Relaxed structures: V3NiO8

In V3NiO8, every V atom was replaced by Nb or Ta. Each began in the structure of V3NiO8, and the atoms and the lattice relaxed within its symmetry.

V3NiO8 (Cm), spin-polarized, unstable to distortion according to a learned potential, relaxed in r2SCAN:
{"group": "Cm", "cell": {"a": 11.806, "b": 3.715, "c": 6.368, "beta": 106.68}, "sites": [["Ni", "2a", 0.4989, 0.5, 0.9978], ["O", "2a", 0.0703, 0, 0.3139], ["O", "2a", 0.0755, 0.5, 0.6185], ["O", "2a", 0.1566, 0, 0.9563], ["O", "2a", 0.2608, 0, 0.667], ["O", "2a", 0.3322, 0.5, 0.0148], ["O", "2a", 0.3495, 0, 0.3227], ["O", "2a", 0.4459, 0.5, 0.6471], ["O", "2a", 0.4597, 0, 0.9441], ["V", "2a", 0.1046, 0, 0.578], ["V", "2a", 0.3039, 0, 0.0167], ["V", "2a", 0.409, 0, 0.5988]]}

V3NiO8 (Cm), spin-polarized, unstable to distortion according to a learned potential, relaxed in PBEsol:
{"group": "Cm", "cell": {"a": 11.713, "b": 3.708, "c": 6.327, "beta": 106.87}, "sites": [["Ni", "2a", 0.0001, 0, 0.0008], ["O", "2a", 0.0685, 0, 0.3119], ["O", "2a", 0.0764, 0.5, 0.6205], ["O", "2a", 0.1541, 0, 0.9519], ["O", "2a", 0.2626, 0, 0.6665], ["O", "2a", 0.3342, 0.5, 0.013], ["O", "2a", 0.3494, 0, 0.3206], ["O", "2a", 0.4421, 0.5, 0.6449], ["O", "2a", 0.462, 0, 0.9464], ["V", "2a", 0.1037, 0, 0.58], ["V", "2a", 0.3046, 0, 0.0178], ["V", "2a", 0.4092, 0, 0.6011]]}

V3NiO8 (Cm), spin-polarized, unstable to distortion according to a learned potential, relaxed in r2SCAN+rVV10:
{"group": "Cm", "cell": {"a": 11.77, "b": 3.708, "c": 6.346, "beta": 106.66}, "sites": [["Ni", "2a", 0.4989, 0.5, 0.9981], ["O", "2a", 0.0702, 0, 0.3134], ["O", "2a", 0.0761, 0.5, 0.6194], ["O", "2a", 0.1559, 0, 0.955], ["O", "2a", 0.2613, 0, 0.6674], ["O", "2a", 0.332, 0.5, 0.0142], ["O", "2a", 0.3494, 0, 0.3222], ["O", "2a", 0.4454, 0.5, 0.647], ["O", "2a", 0.4603, 0, 0.945], ["V", "2a", 0.1046, 0, 0.5786], ["V", "2a", 0.3038, 0, 0.0162], ["V", "2a", 0.4092, 0, 0.5991]]}

V3NiO8 (Cm), spin-polarized, unstable to distortion according to a learned potential, relaxed in HSE06:
{"group": "Cm", "cell": {"a": 11.93, "b": 3.704, "c": 6.402, "beta": 106.59}, "sites": [["Ni", "2a", 0.499, 0.5, 0.9963], ["O", "2a", 0.071, 0, 0.3148], ["O", "2a", 0.0744, 0.5, 0.615], ["O", "2a", 0.1628, 0, 0.9674], ["O", "2a", 0.2543, 0, 0.6563], ["O", "2a", 0.3292, 0.5, 0.0163], ["O", "2a", 0.3493, 0, 0.3211], ["O", "2a", 0.4503, 0, 0.9292], ["O", "2a", 0.4514, 0.5, 0.6453], ["V", "2a", 0.1063, 0, 0.573], ["V", "2a", 0.3052, 0, 0.0338], ["V", "2a", 0.4136, 0, 0.6072]]}

Nb3NiO8 (Cm), spin-polarized, relaxed in PBEsol:
{"group": "Cm", "cell": {"a": 12.253, "b": 3.966, "c": 6.656, "beta": 106.79}, "sites": [["Nb", "2a", 0.0973, 0, 0.5801], ["Nb", "2a", 0.3088, 0, 0.02], ["Nb", "2a", 0.4138, 0, 0.6144], ["Ni", "2a", 0.0029, 0, 0.0067], ["O", "2a", 0.0628, 0, 0.3034], ["O", "2a", 0.0845, 0.5, 0.6231], ["O", "2a", 0.1511, 0, 0.9374], ["O", "2a", 0.2638, 0, 0.666], ["O", "2a", 0.3337, 0.5, 0.0129], ["O", "2a", 0.3495, 0, 0.3207], ["O", "2a", 0.4376, 0.5, 0.6497], ["O", "2a", 0.4613, 0, 0.9415]]}

Nb3NiO8 (Cm), spin-polarized, relaxed in r2SCAN+rVV10:
{"group": "Cm", "cell": {"a": 12.276, "b": 3.96, "c": 6.686, "beta": 106.72}, "sites": [["Nb", "2a", 0.0976, 0, 0.5782], ["Nb", "2a", 0.308, 0, 0.0206], ["Nb", "2a", 0.4128, 0, 0.6125], ["Ni", "2a", 0.0025, 0, 0.0046], ["O", "2a", 0.0642, 0, 0.3037], ["O", "2a", 0.0845, 0.5, 0.6244], ["O", "2a", 0.1514, 0, 0.9372], ["O", "2a", 0.2638, 0, 0.6668], ["O", "2a", 0.3338, 0.5, 0.0141], ["O", "2a", 0.3488, 0, 0.3204], ["O", "2a", 0.4388, 0.5, 0.6518], ["O", "2a", 0.4609, 0, 0.9415]]}

Nb3NiO8 (Cm), spin-polarized, relaxed in HSE06:
{"group": "Cm", "cell": {"a": 12.283, "b": 3.95, "c": 6.693, "beta": 106.5}, "sites": [["Nb", "2a", 0.0974, 0, 0.5798], ["Nb", "2a", 0.3082, 0, 0.0195], ["Nb", "2a", 0.4124, 0, 0.6086], ["Ni", "2a", 0.0029, 0, 0.0061], ["O", "2a", 0.065, 0, 0.3083], ["O", "2a", 0.084, 0.5, 0.6253], ["O", "2a", 0.1533, 0, 0.9376], ["O", "2a", 0.2636, 0, 0.6664], ["O", "2a", 0.3332, 0.5, 0.0155], ["O", "2a", 0.3492, 0, 0.3182], ["O", "2a", 0.4391, 0.5, 0.6521], ["O", "2a", 0.4587, 0, 0.9385]]}

Ta3NiO8 (Cm), spin-polarized, unstable to distortion according to a learned potential, relaxed in PBEsol:
{"group": "Cm", "cell": {"a": 12.272, "b": 3.976, "c": 6.65, "beta": 106.72}, "sites": [["Ni", "2a", 0.0041, 0, 0.0107], ["O", "2a", 0.063, 0, 0.3065], ["O", "2a", 0.0853, 0.5, 0.6245], ["O", "2a", 0.1507, 0, 0.9338], ["O", "2a", 0.2645, 0, 0.6669], ["O", "2a", 0.3313, 0.5, 0.0119], ["O", "2a", 0.3497, 0, 0.3188], ["O", "2a", 0.4354, 0.5, 0.6452], ["O", "2a", 0.4603, 0, 0.9387], ["Ta", "2a", 0.098, 0, 0.5859], ["Ta", "2a", 0.31, 0, 0.0187], ["Ta", "2a", 0.4147, 0, 0.614]]}

Ta3NiO8 (Cm), spin-polarized, unstable to distortion according to a learned potential, relaxed in r2SCAN+rVV10:
{"group": "Cm", "cell": {"a": 12.22, "b": 3.968, "c": 6.648, "beta": 106.46}, "sites": [["Ni", "2a", 0.0025, 0, 0.0076], ["O", "2a", 0.0631, 0, 0.3052], ["O", "2a", 0.0885, 0.5, 0.626], ["O", "2a", 0.1495, 0, 0.9342], ["O", "2a", 0.2654, 0, 0.6717], ["O", "2a", 0.3315, 0.5, 0.0133], ["O", "2a", 0.3489, 0, 0.3175], ["O", "2a", 0.4356, 0.5, 0.6507], ["O", "2a", 0.4611, 0, 0.9398], ["Ta", "2a", 0.097, 0, 0.5836], ["Ta", "2a", 0.3082, 0, 0.016], ["Ta", "2a", 0.4157, 0, 0.61]]}

Ta3NiO8 (Cm), spin-polarized, unstable to distortion according to a learned potential, relaxed in HSE06:
{"group": "Cm", "cell": {"a": 12.267, "b": 3.97, "c": 6.663, "beta": 106.34}, "sites": [["Ni", "2a", 0.0033, 0, 0.0098], ["O", "2a", 0.0639, 0, 0.309], ["O", "2a", 0.0879, 0.5, 0.6261], ["O", "2a", 0.1506, 0, 0.9342], ["O", "2a", 0.2653, 0, 0.6728], ["O", "2a", 0.3319, 0.5, 0.015], ["O", "2a", 0.3493, 0, 0.316], ["O", "2a", 0.4353, 0.5, 0.6493], ["O", "2a", 0.4595, 0, 0.937], ["Ta", "2a", 0.0966, 0, 0.5854], ["Ta", "2a", 0.3082, 0, 0.0141], ["Ta", "2a", 0.4153, 0, 0.6072]]}

Nb3NiO8 (Cm), held on the lattice of V3NiO8, spin-polarized, relaxed in r2SCAN:
{"group": "Cm", "cell": {"a": 11.806, "b": 3.715, "c": 6.367, "beta": 106.68}, "sites": [["Nb", "2a", 0.1111, 0, 0.5312], ["Nb", "2a", 0.2732, 0, 0.0668], ["Nb", "2a", 0.4315, 0, 0.6792], ["Ni", "2a", 0.4885, 0.5, 0.0385], ["O", "2a", 0.082, 0.5, 0.5653], ["O", "2a", 0.1133, 0, 0.8819], ["O", "2a", 0.1421, 0, 0.2662], ["O", "2a", 0.2707, 0, 0.6932], ["O", "2a", 0.3075, 0.5, 0.0234], ["O", "2a", 0.3536, 0, 0.3541], ["O", "2a", 0.4396, 0.5, 0.5771], ["O", "2a", 0.4539, 0, 0.9989]]}

Nb3NiO8 (Cm), held on the lattice of V3NiO8, spin-polarized, relaxed in PBEsol:
{"group": "Cm", "cell": {"a": 11.712, "b": 3.708, "c": 6.328, "beta": 106.86}, "sites": [["Nb", "2a", 0.1083, 0, 0.5251], ["Nb", "2a", 0.273, 0, 0.0682], ["Nb", "2a", 0.4344, 0, 0.6882], ["Ni", "2a", 0.4859, 0.5, 0.0523], ["O", "2a", 0.0824, 0.5, 0.5616], ["O", "2a", 0.1102, 0, 0.8729], ["O", "2a", 0.1456, 0, 0.2605], ["O", "2a", 0.272, 0, 0.6907], ["O", "2a", 0.3058, 0.5, 0.0178], ["O", "2a", 0.3566, 0, 0.3559], ["O", "2a", 0.4368, 0.5, 0.5744], ["O", "2a", 0.4561, 0, 0.0081]]}

Nb3NiO8 (Cm), held on the lattice of V3NiO8, spin-polarized, relaxed in r2SCAN+rVV10:
{"group": "Cm", "cell": {"a": 11.769, "b": 3.708, "c": 6.347, "beta": 106.66}, "sites": [["Nb", "2a", 0.1106, 0, 0.5296], ["Nb", "2a", 0.2725, 0, 0.0673], ["Nb", "2a", 0.4325, 0, 0.6818], ["Ni", "2a", 0.4881, 0.5, 0.0421], ["O", "2a", 0.0827, 0.5, 0.5651], ["O", "2a", 0.1115, 0, 0.8794], ["O", "2a", 0.1437, 0, 0.2645], ["O", "2a", 0.2711, 0, 0.6933], ["O", "2a", 0.3063, 0.5, 0.0211], ["O", "2a", 0.3551, 0, 0.3539], ["O", "2a", 0.4384, 0.5, 0.5757], ["O", "2a", 0.4546, 0, 0.0019]]}

Nb3NiO8 (Cm), held on the lattice of V3NiO8, spin-polarized, relaxed in HSE06:
{"group": "Cm", "cell": {"a": 11.919, "b": 3.702, "c": 6.416, "beta": 106.56}, "sites": [["Nb", "2a", 0.1113, 0, 0.5636], ["Nb", "2a", 0.2958, 0, 0.0494], ["Nb", "2a", 0.4184, 0, 0.6416], ["Ni", "2a", 0.4973, 0.5, 0.0051], ["O", "2a", 0.0858, 0.5, 0.6132], ["O", "2a", 0.0918, 0, 0.2884], ["O", "2a", 0.139, 0, 0.9211], ["O", "2a", 0.2713, 0, 0.6974], ["O", "2a", 0.3208, 0, 0.3385], ["O", "2a", 0.3319, 0.5, 0.0273], ["O", "2a", 0.442, 0.5, 0.5626], ["O", "2a", 0.4615, 0, 0.9676]]}
